Relaxed structures from a DFT study of P on O's site in HfSiO4 (I41/amd)

They can include metastable forms and reference structures, such as a clean host or a free molecule. Learned potentials proposed many of the starting structures, and made any amorphous part.

A periodic cell (Hf42O167PSi42, atomic moments summing to 0.5 μB), relaxed in r2SCAN:
252
Lattice="-13.1625 0 5.9708 -6.5812 -13.1625 0 3.2906 3.2906 14.927" pbc="T T T"
O -4.506 -8.196 0.333
Si -3.287 -4.948 0.741
P -6.603 -12.807 1.231
O -6.578 -10.084 1.218
O -9.783 -12.73 1.82
O -3.284 -6.16 1.824
O -3.295 -3.735 1.824
Si -6.579 -4.888 2.248
Hf -3.268 -1.662 2.236
Si -6.585 -11.146 2.423
O -7.804 -8.153 2.686
O -5.357 -8.151 2.686
O -1.236 -1.836 2.667
O -5.352 -1.632 2.652
O -11.94 -11.529 3.313
O -7.799 -4.908 3.32
O -5.365 -4.912 3.324
O -7.82 -11.218 3.464
O -5.348 -11.229 3.46
Hf -9.87 -4.941 3.725
Hf -3.295 -4.933 3.734
Si -6.573 -1.641 3.725
Hf -9.876 -11.503 3.755
Si -6.58 -8.162 3.757
O -9.859 -2.872 4.127
O -3.262 -0.428 4.136
O -9.907 -9.434 4.155
O -9.884 -7.005 4.153
O -3.283 -7.001 4.154
O -3.317 -2.865 4.151
O -0.002 -0.412 4.741
O -13.164 -9.487 4.802
O -13.163 -7.069 4.801
O -6.584 -6.953 4.835
O -6.581 -2.851 4.81
O -6.58 -0.431 4.81
O -6.579 -9.358 4.873
Hf -13.174 -11.544 5.23
Si -9.883 -8.222 5.234
Hf -13.163 -5.05 5.191
Hf -6.584 -4.912 5.239
Si -9.868 -1.663 5.211
Si -3.29 -1.642 5.222
Hf -6.584 -11.479 5.282
O -17.672 -11.467 5.598
O -11.1 -11.526 5.643
O -11.096 -4.96 5.634
O -8.661 -4.934 5.636
O -4.509 -4.929 5.641
O -2.074 -4.927 5.639
O -15.247 -11.541 5.65
O -8.669 -11.535 5.679
O -15.236 -8.251 6.299
O -11.098 -8.241 6.314
O -8.667 -8.219 6.313
O -4.499 -8.216 6.312
O -11.094 -1.733 6.277
O -8.662 -1.638 6.302
O -4.509 -1.634 6.301
O -2.076 -1.642 6.303
Hf -13.157 -1.979 6.625
Si -16.484 -11.512 6.713
Si -9.893 -11.526 6.735
Hf -13.169 -8.298 6.719
Hf -6.584 -8.204 6.731
Si -9.877 -4.95 6.715
Si -3.291 -4.931 6.716
Hf -6.585 -1.65 6.717
O -13.167 -10.339 7.135
O -6.588 -10.302 7.144
O -13.165 -6.275 7.141
O -6.584 -6.142 7.142
O -13.165 -3.912 7.112
O -6.586 -3.713 7.137
O -6.586 0.407 7.137
O -0.004 0.421 7.126
O -16.466 -10.299 7.797
O -9.889 -10.307 7.81
O -9.878 -6.165 7.796
O -3.288 -6.148 7.791
O -9.87 -3.739 7.8
O -3.293 -3.717 7.798
O -9.958 0.428 7.792
O -3.317 0.424 7.813
Si -13.17 -11.546 8.221
Hf -16.456 -8.227 8.217
Hf -9.875 -8.234 8.217
Hf -3.288 -8.229 8.197
Si -13.164 -5.083 8.234
Si -6.583 -4.929 8.218
Hf -9.89 -1.665 8.207
Hf -3.294 -1.644 8.21
Si -0.004 1.632 8.213
O -14.382 -8.261 8.63
O -11.946 -8.268 8.637
O -7.8 -8.23 8.625
O -5.363 -8.228 8.624
O -11.928 -1.831 8.633
O -5.371 -1.654 8.622
O -1.218 -1.651 8.616
O -7.808 -1.648 8.623
O -14.391 -11.535 9.288
O -11.955 -11.531 9.299
O -14.38 -4.995 9.299
O -11.946 -4.999 9.297
O -7.798 -4.935 9.294
O -5.364 -4.93 9.29
O -1.22 1.631 9.289
O 1.219 1.632 9.278
Hf -16.456 -11.506 9.724
Si -13.166 -8.251 9.71
Si -6.582 -8.232 9.701
Hf -9.868 -4.944 9.704
Hf -3.291 -4.934 9.693
Si -13.162 -1.686 9.682
Si -6.589 -1.652 9.7
Si -0.001 -1.656 9.692
Hf -3.293 1.644 9.707
O -16.426 -9.434 10.129
O -9.864 -9.448 10.125
O -9.868 -7.016 10.118
O -3.288 -7.01 10.088
O -9.849 -2.873 10.123
O -3.291 -2.857 10.113
O -9.902 -0.435 10.104
O -3.29 -0.426 10.115
O -13.168 -9.462 10.793
O -6.584 -9.451 10.777
O -13.164 -7.03 10.787
O -6.586 -7.014 10.78
O -13.16 -2.866 10.817
O -6.585 -2.865 10.781
O -6.585 -0.435 10.779
O 0.003 -0.441 10.773
Si -16.445 -8.217 11.202
Si -9.867 -8.229 11.199
Si -3.289 -8.234 11.15
Hf -13.163 -4.943 11.205
Hf -6.581 -4.939 11.195
Si -9.876 -1.648 11.19
Si -3.292 -1.641 11.192
Hf -6.578 1.634 11.2
Hf 0.007 1.637 11.184
O -17.663 -11.543 11.645
O -15.231 -11.529 11.609
O -11.087 -4.943 11.608
O -8.653 -4.948 11.607
O -4.505 -4.916 11.597
O -2.073 -4.917 11.595
O -4.502 1.646 11.608
O -2.068 1.649 11.605
O -4.513 -8.219 12.219
O -15.231 -8.222 12.283
O -11.084 -8.229 12.277
O -8.652 -8.226 12.281
O -11.09 -1.645 12.272
O -8.658 -1.638 12.269
O -4.508 -1.63 12.27
O -2.073 -1.636 12.268
Hf -13.157 -8.235 12.689
Hf -6.583 -8.227 12.681
Si -9.87 -4.944 12.683
Si -3.289 -4.891 12.672
Hf -13.164 -1.654 12.673
Hf -0.003 -1.656 12.675
Hf -6.583 -1.649 12.682
Si -9.856 1.632 12.699
Si -3.283 1.657 12.682
O -13.152 -10.307 13.101
O -6.556 -10.308 13.099
O -13.159 -6.156 13.097
O -6.578 -6.147 13.095
O -13.162 -3.725 13.109
O -6.579 -3.719 13.096
O -6.572 0.424 13.096
O -0.008 0.416 13.081
O -3.288 -3.667 13.744
O -16.437 -10.309 13.765
O -9.864 -10.293 13.764
O -9.868 -6.158 13.766
O -3.289 -6.09 13.759
O -9.869 -3.727 13.758
O -9.848 0.418 13.779
O -3.279 0.444 13.763
Hf -3.29 -8.159 14.054
Hf -9.864 -8.227 14.184
Si -13.16 -4.944 14.182
Si -6.578 -4.932 14.179
Hf -9.871 -1.659 14.174
Hf -3.288 -1.609 14.174
Si -6.568 1.639 14.177
Si 0.005 1.627 14.166
O -14.372 -8.231 14.591
O -11.939 -8.231 14.592
O -7.789 -8.243 14.606
O -5.365 -8.167 14.55
O -11.946 -1.656 14.585
O -7.794 -1.66 14.586
O -5.361 -1.639 14.59
O -1.212 -1.642 14.586
O 1.23 1.554 15.233
O -14.377 -4.946 15.258
O -11.943 -4.946 15.258
O -7.796 -4.94 15.255
O -5.364 -4.905 15.261
O -7.785 1.637 15.25
O -5.352 1.641 15.256
O -1.202 1.659 15.256
Si -13.156 -8.233 15.67
Si -6.552 -8.217 15.667
Hf -9.866 -4.949 15.664
Hf -3.289 -4.829 15.658
Si -6.58 -1.651 15.666
Hf -9.864 1.623 15.66
Hf -3.278 1.664 15.67
O -16.45 -9.459 16.063
O -9.87 -9.441 16.085
O -9.87 -7.017 16.087
O -9.871 -2.886 16.07
O -3.289 -2.799 16.085
O -9.87 -0.459 16.079
O -3.283 -0.391 16.088
O -13.154 -9.451 16.748
O -13.152 -7.017 16.749
O -13.167 -2.873 16.743
O -6.582 -0.435 16.744
O -6.572 -7.004 16.752
O -6.577 -2.863 16.752
Si -9.869 -8.23 17.168
Hf -13.161 -4.945 17.162
Hf -6.575 -4.934 17.171
Si -9.871 -1.677 17.153
Hf -6.576 1.637 17.154
O -11.086 1.59 17.54
O -8.648 1.59 17.539
O -11.088 -4.963 17.571
O -8.654 -4.958 17.57
O -4.5 1.653 17.575
O -15.226 -8.22 18.189
O -11.086 -8.238 18.248
O -11.089 -1.702 18.231
O -8.655 -1.699 18.233
Si -9.87 -4.987 18.643
Si -9.866 1.605 18.614
Hf -13.158 -8.231 18.652
O -13.165 -6.155 19.066
O -13.16 -3.726 19.065
O -6.598 2.854 19.07
O -9.866 2.829 19.644
O -9.868 0.335 19.661
Si -13.163 -4.94 20.15
O -11.942 -1.674 20.556

A periodic cell (Hf42O167PSi42, charge +2, atomic moments summing to 0.6 μB), relaxed in r2SCAN:
252
Lattice="-13.1625 0 5.9708 -6.5812 -13.1625 0 3.2906 3.2906 14.927" pbc="T T T"
O -4.506 -8.223 0.329
Si -3.286 -4.998 0.734
O -6.528 -10.245 1.139
P -7.519 -12.915 1.413
O -9.192 -12.778 1.586
O -3.284 -6.194 1.826
O -3.308 -3.789 1.838
Si -6.578 -4.913 2.247
Hf -3.322 -1.812 2.233
Si -6.675 -11.203 2.416
O -7.796 -8.239 2.676
O -5.368 -8.206 2.658
O -1.269 -1.748 2.702
O -5.355 -1.631 2.651
O -11.886 -11.575 3.296
O -5.393 -11.446 3.345
O -7.798 -4.914 3.319
O -5.36 -4.933 3.322
O -7.848 -11.141 3.526
Hf -9.866 -4.92 3.73
Si -6.581 -1.639 3.73
Si -6.571 -8.193 3.755
Hf -3.297 -4.978 3.756
Hf -9.892 -11.418 3.902
O -9.864 -6.986 4.145
O -3.288 -7.028 4.149
O -9.857 -2.857 4.136
O -3.322 -2.858 4.138
O -3.281 -0.397 4.06
O -9.929 -9.394 4.183
O -13.141 -9.487 4.803
O -13.162 -7.061 4.804
O -6.589 -6.972 4.818
O -6.572 -2.853 4.808
O -6.585 -0.423 4.807
O -0.022 -0.389 4.769
O -6.515 -9.387 4.869
Hf -13.195 -11.539 5.25
Hf -13.16 -5.032 5.191
Hf -6.585 -4.92 5.233
Si -9.84 -1.642 5.211
Si -3.289 -1.601 5.188
Hf -6.572 -11.479 5.31
Si -9.879 -8.173 5.255
O -15.272 -11.527 5.635
O -11.096 -4.948 5.636
O -8.661 -4.921 5.641
O -4.504 -4.938 5.634
O -2.074 -4.929 5.63
O -17.731 -11.577 5.666
O -11.103 -11.497 5.68
O -8.682 -11.522 5.72
O -15.234 -8.262 6.299
O -11.092 -8.2 6.329
O -8.653 -8.21 6.315
O -4.495 -8.214 6.317
O -11.07 -1.66 6.279
O -8.642 -1.637 6.307
O -4.501 -1.595 6.276
O -2.072 -1.609 6.268
Hf -13.092 -1.93 6.61
Si -16.488 -11.534 6.72
Hf -13.162 -8.276 6.726
Hf -6.572 -8.203 6.734
Si -9.878 -4.935 6.719
Si -3.287 -4.927 6.714
Hf -6.566 -1.65 6.717
Si -9.899 -11.509 6.789
O -13.177 -10.329 7.138
O -13.17 -6.235 7.134
O -6.581 -6.14 7.135
O -13.167 -3.85 7.119
O -6.575 -3.712 7.13
O -6.594 0.42 7.136
O 0.004 0.432 7.14
O -6.579 -10.299 7.156
O -16.478 -10.316 7.793
O -9.894 -10.286 7.841
O -9.87 -6.146 7.806
O -3.281 -6.142 7.789
O -9.893 -3.713 7.794
O -3.291 -3.704 7.784
O -9.904 0.417 7.802
O -3.322 0.431 7.84
Si -13.17 -11.536 8.229
Hf -16.449 -8.252 8.213
Hf -9.87 -8.217 8.235
Hf -3.278 -8.224 8.19
Si -13.168 -5.044 8.229
Si -6.579 -4.927 8.213
Hf -9.859 -1.652 8.216
Hf -3.29 -1.637 8.206
Si -0.001 1.64 8.233
O -14.381 -8.259 8.632
O -11.945 -8.251 8.638
O -7.793 -8.228 8.628
O -5.353 -8.226 8.625
O -11.991 -1.633 8.559
O -7.798 -1.648 8.627
O -5.364 -1.647 8.614
O -1.216 -1.648 8.608
O -14.394 -11.53 9.294
O -11.955 -11.523 9.306
O -14.388 -4.975 9.292
O -11.948 -4.977 9.293
O -7.798 -4.924 9.29
O -5.363 -4.931 9.289
O -1.218 1.64 9.306
O 1.219 1.639 9.303
Hf -16.451 -11.523 9.71
Si -13.163 -8.246 9.712
Si -6.573 -8.231 9.697
Hf -9.869 -4.937 9.706
Hf -3.286 -4.924 9.686
Si 0 -1.653 9.693
Si -13.157 -1.643 9.702
Si -6.576 -1.647 9.702
Hf -3.294 1.651 9.735
O -16.458 -9.456 10.12
O -9.857 -9.437 10.142
O -9.858 -7.008 10.13
O -3.269 -6.999 10.086
O -9.893 -2.858 10.107
O -3.292 -2.853 10.106
O -9.894 -0.434 10.108
O -3.283 -0.423 10.127
O -13.161 -9.455 10.796
O -6.575 -9.442 10.79
O -13.163 -7.022 10.785
O -6.578 -7.016 10.781
O -13.128 -2.855 10.779
O -6.576 -2.861 10.783
O -6.577 -0.432 10.782
O 0.005 -0.438 10.775
Si -3.267 -8.224 11.138
Si -16.449 -8.241 11.201
Si -9.86 -8.221 11.215
Hf -13.155 -4.944 11.2
Hf -6.58 -4.927 11.191
Si -9.88 -1.647 11.195
Si -3.29 -1.643 11.195
Hf -6.577 1.638 11.207
Hf 0.009 1.63 11.197
O -17.664 -11.527 11.615
O -15.236 -11.53 11.606
O -11.083 -4.942 11.61
O -8.652 -4.93 11.603
O -4.505 -4.92 11.6
O -2.067 -4.908 11.59
O -4.497 1.646 11.622
O 2.084 1.641 11.609
O -2.06 1.668 11.623
O -4.481 -8.221 12.221
O -15.229 -8.237 12.274
O -11.075 -8.221 12.292
O -8.643 -8.224 12.304
O -2.074 -1.652 12.276
O -11.096 -1.636 12.274
O -8.659 -1.65 12.268
O -4.503 -1.639 12.279
Hf -6.578 -8.226 12.641
Hf -13.155 -8.232 12.686
Si -9.864 -4.941 12.687
Si -3.282 -4.89 12.663
Hf -0.004 -1.664 12.674
Hf -13.165 -1.648 12.683
Hf -6.582 -1.647 12.684
Si -9.863 1.636 12.692
Si -3.278 1.658 12.695
O -13.153 -10.304 13.105
O -6.506 -10.296 13.14
O -13.156 -6.152 13.093
O -6.603 -6.155 13.091
O -13.165 -3.72 13.094
O -6.569 -3.721 13.106
O -6.577 0.424 13.1
O -0.042 0.414 13.078
O -3.258 -6.115 13.732
O -16.449 -10.306 13.763
O -9.86 -10.295 13.782
O -9.851 -6.158 13.771
O -9.864 -3.726 13.767
O -3.291 -3.697 13.769
O -9.865 0.422 13.773
O -3.266 0.443 13.777
Hf -3.259 -8.138 14.023
Hf -9.871 -8.226 14.196
Si -13.157 -4.937 14.175
Si -6.574 -4.94 14.177
Hf -9.871 -1.653 14.177
Hf -3.29 -1.623 14.175
Si -6.576 1.64 14.178
Si 0.017 1.609 14.172
O -5.313 -8.028 14.499
O -14.364 -8.226 14.586
O -11.928 -8.227 14.595
O -11.947 -1.654 14.586
O -7.795 -1.654 14.589
O -1.213 -1.667 14.592
O -5.357 -1.636 14.595
O -7.755 -8.307 14.654
O 1.235 1.418 15.236
O -7.779 -4.956 15.272
O -5.356 -4.963 15.265
O -14.372 -4.936 15.254
O -11.94 -4.942 15.254
O -7.788 1.64 15.258
O -5.358 1.64 15.258
O -1.175 1.689 15.292
Si -6.486 -8.117 15.604
Si -13.15 -8.228 15.665
Hf -9.867 -4.942 15.665
Hf -3.276 -4.873 15.666
Si -6.579 -1.645 15.667
Hf -9.863 1.635 15.663
Hf -3.298 1.653 15.667
O -16.429 -9.449 16.059
O -9.867 -9.448 16.094
O -9.841 -7.02 16.092
O -9.869 -2.877 16.077
O -3.297 -2.839 16.093
O -9.866 -0.438 16.088
O -3.269 -0.411 16.09
O -13.142 -9.442 16.749
O -13.163 -2.868 16.747
O -6.567 -2.867 16.746
O -6.58 -7.074 16.813
O -13.143 -7.017 16.751
O -6.585 -0.434 16.752
Si -9.839 -8.234 17.172
Hf -13.159 -4.94 17.155
Hf -6.581 -4.909 17.173
Si -9.868 -1.662 17.156
Hf -6.576 1.64 17.154
O -11.083 -4.969 17.574
O -8.646 -4.951 17.575
O -4.498 1.647 17.572
O -8.64 1.655 17.564
O -15.218 -8.211 18.207
O -11.083 -1.678 18.24
O -8.651 -1.69 18.237
O -11.055 -8.225 18.256
Hf -13.129 -8.235 18.634
Si -9.866 -4.982 18.648
Si -9.852 1.649 18.64
O -13.18 -6.179 19.076
O -13.153 -3.74 19.064
O -6.563 2.866 19.064
O -9.825 0.373 19.674
O -9.841 2.853 19.742
Si -13.16 -4.954 20.147
O -11.938 -1.681 20.559

A periodic cell (Hf42O167PSi42, charge +5), relaxed in r2SCAN:
252
Lattice="-13.1625 0 5.9708 -6.5812 -13.1625 0 3.2906 3.2906 14.927" pbc="T T T"
O -4.512 -8.156 0.329
Si -3.291 -4.831 0.71
O -6.329 -10.251 1.686
O -9.872 -12.709 1.834
O -3.277 -6.061 1.792
O -3.293 -3.666 1.833
P -6.669 -11.785 2.181
Si -6.577 -4.895 2.24
Hf -3.318 -1.614 2.244
O -5.323 -8.215 2.647
O -7.801 -8.082 2.587
O -1.197 -1.613 2.629
O -5.373 -1.615 2.664
Si -5.099 -9.907 2.985
O -7.747 -11.667 3.28
O -11.973 -11.511 3.33
O -5.361 -4.958 3.319
O -7.787 -4.939 3.323
Hf -9.95 -11.516 3.722
Si -6.676 -8.095 3.703
Hf -9.88 -4.925 3.728
Si -6.596 -1.62 3.736
Hf -3.291 -4.882 3.754
O -9.821 -9.444 4.125
O -3.295 -7.077 4.082
O -9.859 -7.014 4.143
O -3.289 -2.843 4.145
O -3.287 -0.413 4.146
O -9.884 -2.847 4.152
O -6.311 -9.607 4.295
O -13.169 -9.454 4.813
O -13.16 -7.037 4.804
O -6.583 -2.846 4.809
O 0.02 -0.453 4.82
O -6.611 -0.412 4.827
O -6.61 -7.051 4.879
Si -9.837 -8.235 5.214
Hf -13.161 -4.979 5.191
Hf -6.595 -4.879 5.233
Si -9.882 -1.632 5.229
Si -3.291 -1.629 5.231
Hf -6.615 -11.639 5.321
Hf -13.197 -11.518 5.253
O -11.103 -11.508 5.627
O -8.657 -11.503 5.604
O -11.097 -4.963 5.634
O -8.657 -4.943 5.632
O -4.516 -4.948 5.622
O -2.093 -4.943 5.613
O -17.826 -11.579 5.71
O -15.337 -11.396 5.715
O -8.59 -8.285 6.264
O -15.24 -8.222 6.276
O -11.051 -8.243 6.295
O -4.587 -8.232 6.282
O -11.102 -1.631 6.32
O -8.673 -1.647 6.321
O -4.511 -1.635 6.302
O -2.067 -1.644 6.299
Si -16.58 -11.52 6.739
Si -9.879 -11.517 6.703
Hf -13.102 -8.25 6.677
Si -9.877 -4.971 6.707
Si -3.299 -4.946 6.709
Hf -13.171 -1.822 6.734
Hf -6.578 -1.63 6.723
Hf -6.597 -8.13 6.855
O -6.564 -10.289 7.047
O -13.151 -10.297 7.133
O -13.192 -6.203 7.122
O -13.157 -3.779 7.136
O -6.587 -3.697 7.123
O -6.606 0.442 7.134
O -0.007 0.438 7.139
O -6.587 -6.113 7.155
O -9.865 -10.303 7.782
O -16.872 -10.239 7.849
O -9.855 -6.191 7.782
O -3.296 -6.183 7.758
O -9.895 -3.751 7.784
O -3.3 -3.732 7.79
O -3.276 0.429 7.777
O -9.856 0.462 7.845
Hf -16.299 -7.993 8.073
Si -13.13 -11.511 8.211
Si -6.569 -11.477 8.202
Hf -9.881 -8.252 8.224
Hf -3.289 -8.248 8.179
Si -13.17 -5.006 8.218
Si -6.589 -4.889 8.229
Hf -9.852 -1.725 8.188
Hf -3.297 -1.648 8.207
O -14.388 -8.295 8.63
O -11.953 -8.239 8.603
O -7.797 -8.217 8.642
O -5.376 -8.216 8.645
O -1.218 -1.652 8.615
O -11.955 -1.611 8.602
O -7.807 -1.648 8.629
O -5.373 -1.63 8.619
O -18.498 -11.616 9.249
O -14.374 -11.473 9.275
O -11.932 -11.53 9.296
O -14.397 -4.97 9.278
O -11.953 -4.99 9.284
O -7.809 -4.916 9.296
O -5.37 -4.917 9.298
O -1.205 1.692 9.269
O 1.223 1.679 9.282
Si -13.148 -8.257 9.702
Si -6.588 -8.217 9.736
Hf -9.877 -4.989 9.705
Hf -3.303 -4.928 9.691
Si -13.16 -1.673 9.705
Si -6.582 -1.64 9.707
Si -0.005 -1.64 9.7
Hf -3.266 1.634 9.694
Hf -16.272 -11.784 9.82
O -16.86 -9.551 10.051
O -9.883 -9.458 10.108
O -9.887 -7.042 10.111
O -3.299 -7.009 10.072
O -9.898 -2.933 10.102
O -3.301 -2.866 10.116
O -9.853 -0.548 10.136
O -3.281 -0.429 10.102
O -13.147 -9.475 10.771
O -6.593 -9.435 10.8
O -13.186 -7.038 10.77
O -6.599 -7 10.798
O -13.168 -2.891 10.764
O -6.576 -2.853 10.788
O -6.609 -0.414 10.778
O 0.004 -0.416 10.775
Si -3.306 -8.227 11.122
Si -16.561 -8.263 11.159
Si -9.896 -8.25 11.199
Hf -13.163 -4.966 11.193
Hf -6.596 -4.919 11.203
Si -9.878 -1.772 11.227
Si -3.296 -1.641 11.187
Hf -6.502 1.632 11.234
Hf 0.012 1.65 11.206
O -17.657 -11.614 11.586
O -15.227 -11.562 11.622
O -11.101 -4.971 11.608
O -8.665 -4.962 11.612
O -4.518 -4.975 11.621
O -2.087 -4.954 11.618
O -4.476 1.646 11.614
O -2.05 1.66 11.604
O 2.083 1.676 11.639
O -15.3 -8.364 12.167
O -4.515 -8.229 12.231
O -11.11 -8.245 12.276
O -8.675 -8.236 12.276
O -11.104 -1.699 12.279
O -8.66 -1.706 12.286
O -4.51 -1.623 12.272
O -2.081 -1.635 12.271
Hf -13.174 -8.25 12.666
Hf -6.644 -8.219 12.67
Si -9.884 -4.961 12.688
Si -3.302 -4.943 12.686
Hf -13.168 -1.7 12.719
Hf -6.583 -1.65 12.695
Hf -0.004 -1.626 12.667
Si -9.881 1.605 12.709
Si -3.258 1.668 12.69
O -13.164 -10.316 13.097
O -6.549 -10.266 13.122
O -13.202 -6.177 13.086
O -6.578 -6.17 13.113
O -13.181 -3.748 13.089
O -6.588 -3.726 13.1
O -6.568 0.424 13.108
O 0.005 0.453 13.102
O -16.483 -10.319 13.744
O -9.855 -10.285 13.774
O -9.88 -6.171 13.775
O -3.286 -6.138 13.836
O -9.888 -3.743 13.769
O -3.317 -3.707 13.757
O -9.873 0.398 13.781
O -3.275 0.454 13.77
Hf -3.318 -8.236 13.964
Hf -3.295 -1.58 14.149
Hf -9.886 -8.225 14.194
Si -13.185 -4.964 14.172
Si -6.607 -4.943 14.173
Hf -9.869 -1.675 14.197
Si -6.582 1.639 14.193
Si 0.008 1.668 14.187
O -14.395 -8.24 14.553
O -11.962 -8.231 14.581
O -7.746 -8.21 14.583
O -11.953 -1.65 14.589
O -7.794 -1.641 14.594
O -5.355 -1.646 14.6
O -1.221 -1.6 14.578
O -5.231 -8.199 14.715
O -11.967 -4.952 15.25
O -5.373 -4.946 15.244
O -14.398 -4.945 15.255
O -7.806 -4.939 15.268
O -7.805 1.643 15.268
O -5.367 1.652 15.269
O -1.206 1.673 15.271
O 1.231 1.658 15.272
Hf -3.352 -4.788 15.585
Si -13.181 -8.23 15.653
Si -6.553 -8.203 15.679
Hf -9.899 -4.943 15.659
Si -6.58 -1.634 15.674
Hf -9.867 1.625 15.688
Hf -3.295 1.671 15.676
O -16.461 -9.45 16.043
O -9.886 -9.429 16.095
O -9.889 -7.01 16.095
O -9.877 -2.872 16.083
O -3.257 -2.829 16.078
O -9.877 -0.432 16.102
O -3.287 -0.401 16.088
O -13.186 -7.017 16.743
O -13.175 -2.855 16.748
O -13.181 -9.435 16.751
O -6.553 -6.998 16.771
O -6.586 -2.854 16.752
O -6.582 -0.423 16.763
Hf -13.179 -4.926 17.138
Si -9.9 -8.219 17.176
Hf -6.64 -4.909 17.158
Si -9.874 -1.658 17.165
Hf -6.583 1.648 17.17
O -11.112 -4.955 17.576
O -8.671 -4.951 17.579
O -8.657 1.688 17.619
O -4.519 1.666 17.587
O -15.263 -8.228 18.2
O -11.088 -1.663 18.248
O -8.66 -1.663 18.248
O -11.11 -8.22 18.277
Hf -13.158 -8.22 18.62
Si -9.894 -4.957 18.645
Si -9.871 1.656 18.698
O -13.222 -6.162 19.075
O -13.164 -3.707 19.053
O -6.586 2.898 19.103
O -9.866 0.415 19.757
O -9.886 2.853 19.849
Si -13.187 -4.922 20.114
O -11.939 -1.602 20.553
